Relaxed structures: MgGeP2

In MgGeP2, one Mg atom in 10 was replaced by Be, Ag or In. All runs used one cell of 40 atoms, in which the atoms and the lattice relaxed.

MgGeP2 (I-42d), relaxed in r2SCAN+D3(BJ):
{"group": "I-42d", "cell": {"a": 5.742, "c": 10.546}, "sites": [["Ge", "4b", 0, 0, 0.5], ["Mg", "4a", 0, 0, 0], ["P", "8d", 0.2201, 0.25, 0.625]]}

Be substituting for Mg in MgGeP2 (I-42d), 1 in 10, relaxed in r2SCAN:
{"group": "I-4", "cell": {"a": 12.717, "c": 10.681}, "sites": [["Be", "2b", 0, 0, 0.5], ["Ge", "2a", 0, 0, 0], ["Ge", "2d", 0, 0.5, 0.75], ["Ge", "8g", 0.0997, 0.8043, 0.2532], ["Ge", "8g", 0.1012, 0.2937, 0.4994], ["Mg", "2c", 0, 0.5, 0.25], ["Mg", "8g", 0.0963, 0.303, 0.0025], ["Mg", "8g", 0.0992, 0.8019, 0.7462], ["P", "8g", 0.0365, 0.6446, 0.6233], ["P", "8g", 0.0394, 0.1458, 0.3865], ["P", "8g", 0.0548, 0.1401, 0.8768], ["P", "8g", 0.0672, 0.6559, 0.1294], ["P", "8g", 0.2406, 0.244, 0.6264]]}

Be substituting for Mg in MgGeP2 (I-42d), 1 in 10, relaxed in PBEsol:
{"group": "I-4", "cell": {"a": 12.704, "c": 10.635}, "sites": [["Be", "2b", 0, 0, 0.5], ["Ge", "2a", 0, 0, 0], ["Ge", "2d", 0, 0.5, 0.75], ["Ge", "8g", 0.0996, 0.8048, 0.2535], ["Ge", "8g", 0.1015, 0.2929, 0.4992], ["Mg", "2c", 0, 0.5, 0.25], ["Mg", "8g", 0.0955, 0.3038, 0.0029], ["Mg", "8g", 0.0994, 0.8021, 0.7458], ["P", "8g", 0.0362, 0.6448, 0.6232], ["P", "8g", 0.0391, 0.1443, 0.3874], ["P", "8g", 0.0546, 0.1406, 0.8771], ["P", "8g", 0.068, 0.6557, 0.1301], ["P", "8g", 0.2412, 0.2439, 0.6263]]}

Be substituting for Mg in MgGeP2 (I-42d), 1 in 10, relaxed in r2SCAN+D3(BJ):
{"group": "I-4", "cell": {"a": 12.659, "c": 10.619}, "sites": [["Be", "2b", 0, 0, 0.5], ["Ge", "2a", 0, 0, 0], ["Ge", "2d", 0, 0.5, 0.75], ["Ge", "8g", 0.0996, 0.8044, 0.2532], ["Ge", "8g", 0.1013, 0.2935, 0.4993], ["Mg", "2c", 0, 0.5, 0.25], ["Mg", "8g", 0.0961, 0.3032, 0.0026], ["Mg", "8g", 0.0993, 0.8019, 0.7462], ["P", "8g", 0.0365, 0.6447, 0.6233], ["P", "8g", 0.0394, 0.1454, 0.3866], ["P", "8g", 0.0547, 0.1404, 0.8768], ["P", "8g", 0.0672, 0.6558, 0.1296], ["P", "8g", 0.2409, 0.244, 0.6263]]}

Ag substituting for Mg in MgGeP2 (I-42d), 1 in 10, spin-polarized, relaxed in r2SCAN:
{"group": "I-4", "cell": {"a": 12.919, "c": 10.523}, "sites": [["Ag", "2c", 0, 0.5, 0.25], ["Ge", "2a", 0, 0, 0], ["Ge", "2d", 0, 0.5, 0.75], ["Ge", "8g", 0.0996, 0.3006, 0.4965], ["Ge", "8g", 0.1015, 0.8028, 0.2494], ["Mg", "2b", 0, 0, 0.5], ["Mg", "8g", 0.0978, 0.302, 0.0054], ["Mg", "8g", 0.1005, 0.7985, 0.7505], ["P", "8g", 0.0377, 0.1429, 0.126], ["P", "8g", 0.0435, 0.6621, 0.3673], ["P", "8g", 0.0562, 0.6371, 0.8766], ["P", "8g", 0.0605, 0.1575, 0.6232], ["P", "8g", 0.2388, 0.7463, 0.1231]]}

Ag substituting for Mg in MgGeP2 (I-42d), 1 in 10, spin-polarized, relaxed in PBEsol (doubtful):
{"group": "I-4", "cell": {"a": 12.909, "c": 10.463}, "sites": [["Ag", "2c", 0, 0.5, 0.25], ["Ge", "2a", 0, 0, 0], ["Ge", "2d", 0, 0.5, 0.75], ["Ge", "8g", 0.0995, 0.3011, 0.4963], ["Ge", "8g", 0.1015, 0.8019, 0.25], ["Mg", "2b", 0, 0, 0.5], ["Mg", "8g", 0.0978, 0.3022, 0.0054], ["Mg", "8g", 0.1003, 0.7989, 0.75], ["P", "8g", 0.0377, 0.1432, 0.1262], ["P", "8g", 0.0431, 0.66, 0.3665], ["P", "8g", 0.0561, 0.6375, 0.8761], ["P", "8g", 0.0608, 0.1574, 0.6226], ["P", "8g", 0.2389, 0.7463, 0.1229]]}

Ag substituting for Mg in MgGeP2 (I-42d), 1 in 10, spin-polarized, relaxed in r2SCAN+D3(BJ):
{"group": "I-4", "cell": {"a": 12.867, "c": 10.447}, "sites": [["Ag", "2c", 0, 0.5, 0.25], ["Ge", "2a", 0, 0, 0], ["Ge", "2d", 0, 0.5, 0.75], ["Ge", "8g", 0.0996, 0.3006, 0.4963], ["Ge", "8g", 0.1015, 0.803, 0.2493], ["Mg", "2b", 0, 0, 0.5], ["Mg", "8g", 0.0978, 0.3021, 0.0057], ["Mg", "8g", 0.1006, 0.7984, 0.7505], ["P", "8g", 0.0379, 0.1429, 0.1261], ["P", "8g", 0.0436, 0.662, 0.3671], ["P", "8g", 0.0561, 0.6372, 0.8767], ["P", "8g", 0.0602, 0.1574, 0.6231], ["P", "8g", 0.239, 0.7465, 0.1229]]}

In substituting for Mg in MgGeP2 (I-42d), 1 in 10, relaxed in r2SCAN:
{"group": "I-4", "cell": {"a": 12.869, "c": 10.711}, "sites": [["Ge", "2a", 0, 0, 0], ["Ge", "2d", 0, 0.5, 0.75], ["Ge", "8g", 0.1001, 0.3002, 0.5015], ["Ge", "8g", 0.1021, 0.8013, 0.2479], ["In", "2b", 0, 0, 0.5], ["Mg", "2c", 0, 0.5, 0.25], ["Mg", "8g", 0.0991, 0.3009, 0.0015], ["Mg", "8g", 0.0993, 0.7971, 0.7526], ["P", "8g", 0.0387, 0.6436, 0.6246], ["P", "8g", 0.0456, 0.1623, 0.3708], ["P", "8g", 0.0554, 0.1392, 0.8769], ["P", "8g", 0.0631, 0.656, 0.1261], ["P", "8g", 0.2383, 0.243, 0.6244]]}

In substituting for Mg in MgGeP2 (I-42d), 1 in 10, relaxed in PBEsol:
{"group": "I-4", "cell": {"a": 12.865, "c": 10.654}, "sites": [["Ge", "2a", 0, 0, 0], ["Ge", "2d", 0, 0.5, 0.75], ["Ge", "8g", 0.1001, 0.2997, 0.5013], ["Ge", "8g", 0.1022, 0.8017, 0.2479], ["In", "2b", 0, 0, 0.5], ["Mg", "2c", 0, 0.5, 0.25], ["Mg", "8g", 0.0987, 0.3013, 0.002], ["Mg", "8g", 0.0993, 0.7967, 0.753], ["P", "8g", 0.0387, 0.6436, 0.6244], ["P", "8g", 0.0458, 0.1616, 0.3704], ["P", "8g", 0.0553, 0.1395, 0.8774], ["P", "8g", 0.0636, 0.6559, 0.1265], ["P", "8g", 0.2385, 0.2428, 0.6241]]}

In substituting for Mg in MgGeP2 (I-42d), 1 in 10, relaxed in r2SCAN+D3(BJ):
{"group": "I-4", "cell": {"a": 12.81, "c": 10.637}, "sites": [["Ge", "2a", 0, 0, 0], ["Ge", "2d", 0, 0.5, 0.75], ["Ge", "8g", 0.1001, 0.3, 0.5014], ["Ge", "8g", 0.1022, 0.8013, 0.2479], ["In", "2b", 0, 0, 0.5], ["Mg", "2c", 0, 0.5, 0.25], ["Mg", "8g", 0.0989, 0.3011, 0.0015], ["Mg", "8g", 0.0994, 0.797, 0.7529], ["P", "8g", 0.0388, 0.6438, 0.6246], ["P", "8g", 0.0458, 0.1621, 0.3705], ["P", "8g", 0.0552, 0.1394, 0.877], ["P", "8g", 0.0631, 0.6558, 0.1262], ["P", "8g", 0.2386, 0.243, 0.6242]]}
